Relaxed structures: AgIn3

In AgIn3, every In atom was replaced by Al, Ga, Sn or Bi. Each began in the structure of AgIn3, and the atoms and the lattice relaxed within its symmetry.

AgIn3 (Cmmm), unstable to distortion according to a learned potential, relaxed in r2SCAN (VASP):
{"group": "Cmmm", "cell": {"a": 6.219, "b": 8.833, "c": 3.417}, "sites": [["Ag", "2b", 0, 0.5, 0], ["In", "2a", 0, 0, 0], ["In", "4f", 0.25, 0.25, 0.5]]}

AgIn3 (Cmmm), unstable to distortion according to a learned potential, relaxed in PBEsol (VASP):
{"group": "Cmmm", "cell": {"a": 6.279, "b": 8.623, "c": 3.355}, "sites": [["Ag", "2b", 0, 0.5, 0], ["In", "2a", 0, 0, 0], ["In", "4f", 0.25, 0.25, 0.5]]}

AgAl3 (Cmmm), relaxed in r2SCAN (VASP):
{"group": "Cmmm", "cell": {"a": 5.614, "b": 7.946, "c": 2.919}, "sites": [["Ag", "2b", 0, 0.5, 0], ["Al", "2a", 0, 0, 0], ["Al", "4f", 0.25, 0.25, 0.5]]}

AgAl3 (Cmmm), relaxed in PBEsol (VASP):
{"group": "Cmmm", "cell": {"a": 5.606, "b": 7.933, "c": 2.928}, "sites": [["Ag", "2b", 0, 0.5, 0], ["Al", "2a", 0, 0, 0], ["Al", "4f", 0.25, 0.25, 0.5]]}

AgGa3 (Cmmm), unstable to distortion according to a learned potential, relaxed in PBEsol (VASP):
{"group": "Cmmm", "cell": {"a": 5.751, "b": 7.888, "c": 3.022}, "sites": [["Ag", "2b", 0, 0.5, 0], ["Ga", "2a", 0, 0, 0], ["Ga", "4f", 0.25, 0.25, 0.5]]}

AgSn3 (Cmmm), unstable to distortion according to a learned potential, relaxed in PBEsol (VASP):
{"group": "Cmmm", "cell": {"a": 6.609, "b": 8.488, "c": 3.404}, "sites": [["Ag", "2b", 0, 0.5, 0], ["Sn", "2a", 0, 0, 0], ["Sn", "4f", 0.25, 0.25, 0.5]]}

AgBi3 (Cmmm), unstable to distortion according to a learned potential, relaxed in PBEsol (VASP):
{"group": "Cmmm", "cell": {"a": 6.623, "b": 8.275, "c": 3.998}, "sites": [["Ag", "2b", 0, 0.5, 0], ["Bi", "2a", 0, 0, 0], ["Bi", "4f", 0.25, 0.25, 0.5]]}

AgSn3 (Cmmm), held on the lattice of AgIn3, relaxed in r2SCAN (VASP):
{"group": "Cmmm", "cell": {"a": 6.219, "b": 8.832, "c": 3.417}, "sites": [["Ag", "2b", 0, 0.5, 0], ["Sn", "2a", 0, 0, 0], ["Sn", "4f", 0.25, 0.25, 0.5]]}

AgSn3 (Cmmm), held on the lattice of AgIn3, relaxed in PBEsol (VASP):
{"group": "Cmmm", "cell": {"a": 6.278, "b": 8.623, "c": 3.355}, "sites": [["Ag", "2b", 0, 0.5, 0], ["Sn", "2a", 0, 0, 0], ["Sn", "4f", 0.25, 0.25, 0.5]]}
